Relaxed structures: SiO2

In SiO2, every Si atom was replaced by Ge or Sn. Each began in the structure of SiO2, and the atoms and the lattice relaxed within its symmetry.

GeO2 (Pccn), unstable to distortion according to a learned potential, relaxed in r2SCAN (VASP):
{"group": "Pccn", "cell": {"a": 4.972, "b": 8.772, "c": 8.838}, "sites": [["Ge", "8e", 0.1621, 0.0627, 0.1596], ["O", "4a", 0, 0, 0], ["O", "4c", 0.25, 0.25, 0.1289], ["O", "8e", 0.0542, 0.5525, 0.1843]]}

GeO2 (Pccn), unstable to distortion according to a learned potential, relaxed in PBEsol (GPAW):
{"group": "Pccn", "cell": {"a": 4.988, "b": 8.84, "c": 8.915}, "sites": [["Ge", "8e", 0.1625, 0.0629, 0.1604], ["O", "4a", 0, 0, 0], ["O", "4c", 0.25, 0.25, 0.1217], ["O", "8e", 0.0529, 0.5551, 0.1817]]}

SnO2 (Pccn), unstable to distortion according to a learned potential, relaxed in r2SCAN (VASP):
{"group": "Pccn", "cell": {"a": 5.775, "b": 10.025, "c": 7.486}, "sites": [["O", "4a", 0, 0, 0], ["O", "4c", 0.25, 0.25, 0.1404], ["O", "8e", 0.0873, 0.0271, 0.3511], ["Sn", "8e", 0.2248, 0.0596, 0.6179]]}

SnO2 (Pccn), unstable to distortion according to a learned potential, relaxed in PBEsol (GPAW):
{"group": "Pccn", "cell": {"a": 5.777, "b": 9.98, "c": 7.464}, "sites": [["O", "4a", 0, 0, 0], ["O", "4c", 0.25, 0.25, 0.1544], ["O", "8e", 0.0883, 0.0261, 0.3514], ["Sn", "8e", 0.2243, 0.06, 0.6173]]}
